Relaxed structures: NbW3Se7Te

In NbW3Se7Te, one W atom in 9 (site 1 of 3) was replaced by Sb, Ta or Bi. All runs used one cell of 36 atoms, in which the atoms and the lattice relaxed.

NbW3Se7Te (P3m1), relaxed in r2SCAN+D3(BJ)-ATM:
{"group": "P3m1", "cell": {"a": 3.371, "c": 26.447}, "sites": [["Nb", "1c", "2/3", "1/3", 0.8712], ["Se", "1b", "1/3", "2/3", 0.3146], ["Se", "1b", "1/3", "2/3", 0.4386], ["Se", "1b", "1/3", "2/3", 0.8072], ["Se", "1b", "1/3", "2/3", 0.9352], ["Se", "1c", "2/3", "1/3", 0.193], ["Se", "1c", "2/3", "1/3", 0.5618], ["Se", "1c", "2/3", "1/3", 0.6858], ["Te", "1c", "2/3", "1/3", 0.0606], ["W", "1b", "1/3", "2/3", 0.1317], ["W", "1b", "1/3", "2/3", 0.6238], ["W", "1c", "2/3", "1/3", 0.3766]]}

NbW3Se7Te (P3m1), relaxed in HSE06+D3(BJ):
{"group": "P3m1", "cell": {"a": 3.299, "c": 25.133}, "sites": [["Nb", "1b", "1/3", "2/3", 0.1281], ["Se", "1b", "1/3", "2/3", 0.3109], ["Se", "1b", "1/3", "2/3", 0.4418], ["Se", "1b", "1/3", "2/3", 0.8039], ["Se", "1c", "2/3", "1/3", 0.0609], ["Se", "1c", "2/3", "1/3", 0.1955], ["Se", "1c", "2/3", "1/3", 0.558], ["Se", "1c", "2/3", "1/3", 0.6888], ["Te", "1b", "1/3", "2/3", 0.9436], ["W", "1b", "1/3", "2/3", 0.6235], ["W", "1c", "2/3", "1/3", 0.3764], ["W", "1c", "2/3", "1/3", 0.8685]]}

Sb substituting for W (site 1 of 3) in NbW3Se7Te (P3m1), 1 in 9, relaxed in r2SCAN+D3(BJ):
{"group": "P31m", "cell": {"a": 5.932, "c": 25.996}, "sites": [["Nb", "3c", 0, 0.6669, 0.129], ["Sb", "1a", 0, 0, 0.3756], ["Se", "1a", 0, 0, 0.0646], ["Se", "1a", 0, 0, 0.1935], ["Se", "1a", 0, 0, 0.5611], ["Se", "1a", 0, 0, 0.6859], ["Se", "2b", "1/3", "2/3", 0.0646], ["Se", "2b", "1/3", "2/3", 0.1931], ["Se", "2b", "1/3", "2/3", 0.5614], ["Se", "2b", "1/3", "2/3", 0.6859], ["Se", "3c", 0, 0.633, 0.3115], ["Se", "3c", 0, 0.6344, 0.4404], ["Se", "3c", 0, "2/3", 0.8067], ["Te", "3c", 0, 0.6666, 0.9397], ["W", "1a", 0, 0, 0.8682], ["W", "2b", "1/3", "2/3", 0.376], ["W", "2b", "1/3", "2/3", 0.8682], ["W", "3c", 0, 0.6668, 0.6236]]}

Sb substituting for W (site 1 of 3) in NbW3Se7Te (P3m1), 1 in 9, relaxed in rVV10:
{"group": "P31m", "cell": {"a": 6.036, "c": 26.229}, "sites": [["Nb", "3c", 0, 0.6669, 0.129], ["Sb", "1a", 0, 0, 0.376], ["Se", "1a", 0, 0, 0.0642], ["Se", "1a", 0, 0, 0.1941], ["Se", "1a", 0, 0, 0.5604], ["Se", "1a", 0, 0, 0.6864], ["Se", "2b", "1/3", "2/3", 0.0641], ["Se", "2b", "1/3", "2/3", 0.1936], ["Se", "2b", "1/3", "2/3", 0.5608], ["Se", "2b", "1/3", "2/3", 0.6864], ["Se", "3c", 0, 0.6297, 0.3108], ["Se", "3c", 0, 0.6308, 0.4417], ["Se", "3c", 0, 0.6667, 0.8058], ["Te", "3c", 0, 0.6667, 0.94], ["W", "1a", 0, 0, 0.8679], ["W", "2b", "1/3", "2/3", 0.3763], ["W", "2b", "1/3", "2/3", 0.8679], ["W", "3c", 0, 0.6668, 0.6236]]}

Sb substituting for W (site 1 of 3) in NbW3Se7Te (P3m1), 1 in 9, relaxed in r2SCAN+D3(BJ)-ATM:
{"group": "P31m", "cell": {"a": 5.944, "c": 26.251}, "sites": [["Nb", "3c", 0, 0.6668, 0.1289], ["Sb", "1a", 0, 0, 0.3755], ["Se", "1a", 0, 0, 0.0652], ["Se", "1a", 0, 0, 0.1927], ["Se", "1a", 0, 0, 0.5618], ["Se", "1a", 0, 0, 0.6853], ["Se", "2b", "1/3", "2/3", 0.0652], ["Se", "2b", "1/3", "2/3", 0.1924], ["Se", "2b", "1/3", "2/3", 0.562], ["Se", "2b", "1/3", "2/3", 0.6853], ["Se", "3c", 0, 0.6329, 0.312], ["Se", "3c", 0, 0.6341, 0.4397], ["Se", "3c", 0, 0.6667, 0.8075], ["Te", "3c", 0, 0.6667, 0.9391], ["W", "1a", 0, 0, 0.8683], ["W", "2b", "1/3", "2/3", 0.3759], ["W", "2b", "1/3", "2/3", 0.8683], ["W", "3c", 0, 0.6667, 0.6237]]}

Sb substituting for W (site 1 of 3) in NbW3Se7Te (P3m1), 1 in 9, relaxed in HSE06+D3(BJ):
{"group": "P31m", "cell": {"a": 5.806, "c": 24.966}, "sites": [["Nb", "3c", 0, 0.6672, 0.1286], ["Sb", "1a", 0, 0, 0.3754], ["Se", "1a", 0, 0, 0.0615], ["Se", "1a", 0, 0, 0.1959], ["Se", "1a", 0, 0, 0.5582], ["Se", "1a", 0, 0, 0.6888], ["Se", "2b", "1/3", "2/3", 0.0616], ["Se", "2b", "1/3", "2/3", 0.1953], ["Se", "2b", "1/3", "2/3", 0.5587], ["Se", "2b", "1/3", "2/3", 0.6888], ["Se", "3c", 0, 0.6355, 0.3082], ["Se", "3c", 0, 0.6371, 0.4431], ["Se", "3c", 0, 0.6667, 0.8044], ["Te", "3c", 0, 0.6666, 0.9434], ["W", "1a", 0, 0, 0.8687], ["W", "2b", "1/3", "2/3", 0.3757], ["W", "2b", "1/3", "2/3", 0.8687], ["W", "3c", 0, 0.667, 0.6237]]}

Ta substituting for W (site 1 of 3) in NbW3Se7Te (P3m1), 1 in 9, relaxed in r2SCAN+D3(BJ):
{"group": "P31m", "cell": {"a": 5.852, "c": 26.104}, "sites": [["Nb", "3c", 0, 0.6666, 0.129], ["Se", "1a", 0, 0, 0.0643], ["Se", "1a", 0, 0, 0.1936], ["Se", "1a", 0, 0, 0.5606], ["Se", "1a", 0, 0, 0.6858], ["Se", "2b", "1/3", "2/3", 0.0642], ["Se", "2b", "1/3", "2/3", 0.1936], ["Se", "2b", "1/3", "2/3", 0.5606], ["Se", "2b", "1/3", "2/3", 0.6858], ["Se", "3c", 0, 0.6611, 0.3135], ["Se", "3c", 0, 0.6614, 0.4396], ["Se", "3c", 0, 0.6667, 0.8061], ["Ta", "1a", 0, 0, 0.3766], ["Te", "3c", 0, 0.6667, 0.9399], ["W", "1a", 0, 0, 0.8679], ["W", "2b", "1/3", "2/3", 0.3766], ["W", "2b", "1/3", "2/3", 0.8679], ["W", "3c", 0, 0.6667, 0.6232]]}

Ta substituting for W (site 1 of 3) in NbW3Se7Te (P3m1), 1 in 9, relaxed in rVV10:
{"group": "P31m", "cell": {"a": 5.946, "c": 26.384}, "sites": [["Nb", "3c", 0, 0.6667, 0.1291], ["Se", "1a", 0, 0, 0.0639], ["Se", "1a", 0, 0, 0.1942], ["Se", "1a", 0, 0, 0.5598], ["Se", "1a", 0, 0, 0.6862], ["Se", "2b", "1/3", "2/3", 0.0639], ["Se", "2b", "1/3", "2/3", 0.1941], ["Se", "2b", "1/3", "2/3", 0.5599], ["Se", "2b", "1/3", "2/3", 0.6862], ["Se", "3c", 0, 0.6614, 0.3132], ["Se", "3c", 0, 0.6617, 0.4405], ["Se", "3c", 0, 0.6667, 0.8052], ["Ta", "1a", 0, 0, 0.3769], ["Te", "3c", 0, 0.6667, 0.9402], ["W", "1a", 0, 0, 0.8677], ["W", "2b", "1/3", "2/3", 0.3769], ["W", "2b", "1/3", "2/3", 0.8677], ["W", "3c", 0, 0.6667, 0.6231]]}

Ta substituting for W (site 1 of 3) in NbW3Se7Te (P3m1), 1 in 9, relaxed in r2SCAN+D3(BJ)-ATM:
{"group": "P31m", "cell": {"a": 5.863, "c": 26.359}, "sites": [["Nb", "3c", 0, 0.6667, 0.129], ["Se", "1a", 0, 0, 0.0649], ["Se", "1a", 0, 0, 0.193], ["Se", "1a", 0, 0, 0.561], ["Se", "1a", 0, 0, 0.685], ["Se", "2b", "1/3", "2/3", 0.0649], ["Se", "2b", "1/3", "2/3", 0.193], ["Se", "2b", "1/3", "2/3", 0.5611], ["Se", "2b", "1/3", "2/3", 0.685], ["Se", "3c", 0, 0.6612, 0.3142], ["Se", "3c", 0, 0.6614, 0.439], ["Se", "3c", 0, 0.6667, 0.8068], ["Ta", "1a", 0, 0, 0.3766], ["Te", "3c", 0, 0.6667, 0.9393], ["W", "1a", 0, 0, 0.8681], ["W", "2b", "1/3", "2/3", 0.3766], ["W", "2b", "1/3", "2/3", 0.8681], ["W", "3c", 0, 0.6667, 0.6231]]}

Ta substituting for W (site 1 of 3) in NbW3Se7Te (P3m1), 1 in 9, relaxed in HSE06+D3(BJ):
{"group": "P31m", "cell": {"a": 5.735, "c": 25.066}, "sites": [["Nb", "3c", 0, 0.6667, 0.1284], ["Se", "1a", 0, 0, 0.061], ["Se", "1a", 0, 0, 0.1957], ["Se", "1a", 0, 0, 0.5578], ["Se", "1a", 0, 0, 0.6886], ["Se", "2b", "1/3", "2/3", 0.061], ["Se", "2b", "1/3", "2/3", 0.1956], ["Se", "2b", "1/3", "2/3", 0.5578], ["Se", "2b", "1/3", "2/3", 0.6886], ["Se", "3c", 0, 0.6611, 0.3107], ["Se", "3c", 0, 0.6615, 0.4427], ["Se", "3c", 0, 0.6666, 0.8036], ["Ta", "1a", 0, 0, 0.3767], ["Te", "3c", 0, 0.6667, 0.9433], ["W", "1a", 0, 0, 0.8682], ["W", "2b", "1/3", "2/3", 0.3767], ["W", "2b", "1/3", "2/3", 0.8682], ["W", "3c", 0, 0.6667, 0.6233]]}

Bi substituting for W (site 1 of 3) in NbW3Se7Te (P3m1), 1 in 9, relaxed in r2SCAN+D3(BJ):
{"group": "P31m", "cell": {"a": 5.957, "c": 26.01}, "sites": [["Bi", "1a", 0, 0, 0.3756], ["Nb", "3c", 0, 0.667, 0.1286], ["Se", "1a", 0, 0, 0.0644], ["Se", "1a", 0, 0, 0.1931], ["Se", "1a", 0, 0, 0.5616], ["Se", "1a", 0, 0, 0.6861], ["Se", "2b", "1/3", "2/3", 0.0644], ["Se", "2b", "1/3", "2/3", 0.1924], ["Se", "2b", "1/3", "2/3", 0.5621], ["Se", "2b", "1/3", "2/3", 0.6861], ["Se", "3c", 0, 0.62, 0.3106], ["Se", "3c", 0, 0.6217, 0.4413], ["Se", "3c", 0, 0.6667, 0.8069], ["Te", "3c", 0, 0.6666, 0.9394], ["W", "1a", 0, 0, 0.8681], ["W", "2b", "1/3", "2/3", 0.376], ["W", "2b", "1/3", "2/3", 0.8681], ["W", "3c", 0, 0.6669, 0.624]]}

Bi substituting for W (site 1 of 3) in NbW3Se7Te (P3m1), 1 in 9, relaxed in rVV10:
{"group": "P31m", "cell": {"a": 6.055, "c": 26.23}, "sites": [["Bi", "1a", 0, 0, 0.376], ["Nb", "3c", 0, 0.667, 0.1286], ["Se", "1a", 0, 0, 0.0639], ["Se", "1a", 0, 0, 0.1937], ["Se", "1a", 0, 0, 0.5608], ["Se", "1a", 0, 0, 0.6867], ["Se", "2b", "1/3", "2/3", 0.0639], ["Se", "2b", "1/3", "2/3", 0.193], ["Se", "2b", "1/3", "2/3", 0.5614], ["Se", "2b", "1/3", "2/3", 0.6867], ["Se", "3c", 0, 0.6189, 0.31], ["Se", "3c", 0, 0.6202, 0.4425], ["Se", "3c", 0, 0.6667, 0.806], ["Te", "3c", 0, 0.6666, 0.9399], ["W", "1a", 0, 0, 0.8679], ["W", "2b", "1/3", "2/3", 0.3762], ["W", "2b", "1/3", "2/3", 0.8679], ["W", "3c", 0, 0.6669, 0.624]]}

Bi substituting for W (site 1 of 3) in NbW3Se7Te (P3m1), 1 in 9, relaxed in r2SCAN+D3(BJ)-ATM:
{"group": "P31m", "cell": {"a": 5.967, "c": 26.249}, "sites": [["Bi", "1a", 0, 0, 0.3755], ["Nb", "3c", 0, 0.6669, 0.1285], ["Se", "1a", 0, 0, 0.0649], ["Se", "1a", 0, 0, 0.1923], ["Se", "1a", 0, 0, 0.5623], ["Se", "1a", 0, 0, 0.6855], ["Se", "2b", "1/3", "2/3", 0.0649], ["Se", "2b", "1/3", "2/3", 0.1917], ["Se", "2b", "1/3", "2/3", 0.5627], ["Se", "2b", "1/3", "2/3", 0.6856], ["Se", "3c", 0, 0.6199, 0.3112], ["Se", "3c", 0, 0.6214, 0.4406], ["Se", "3c", 0, 0.6667, 0.8077], ["Te", "3c", 0, 0.6667, 0.9389], ["W", "1a", 0, 0, 0.8683], ["W", "2b", "1/3", "2/3", 0.376], ["W", "2b", "1/3", "2/3", 0.8683], ["W", "3c", 0, 0.6668, 0.6241]]}

Bi substituting for W (site 1 of 3) in NbW3Se7Te (P3m1), 1 in 9, relaxed in HSE06+D3(BJ):
{"group": "P31m", "cell": {"a": 5.832, "c": 24.957}, "sites": [["Bi", "1a", 0, 0, 0.3754], ["Nb", "3c", 0, 0.6673, 0.1283], ["Se", "1a", 0, 0, 0.0614], ["Se", "1a", 0, 0, 0.1957], ["Se", "1a", 0, 0, 0.5585], ["Se", "1a", 0, 0, 0.6889], ["Se", "2b", "1/3", "2/3", 0.0615], ["Se", "2b", "1/3", "2/3", 0.1947], ["Se", "2b", "1/3", "2/3", 0.5593], ["Se", "2b", "1/3", "2/3", 0.6889], ["Se", "3c", 0, 0.6213, 0.3072], ["Se", "3c", 0, 0.623, 0.4441], ["Se", "3c", 0, 0.6666, 0.8046], ["Te", "3c", 0, 0.6666, 0.9431], ["W", "1a", 0, 0, 0.8686], ["W", "2b", "1/3", "2/3", 0.3757], ["W", "2b", "1/3", "2/3", 0.8686], ["W", "3c", 0, 0.6672, 0.624]]}
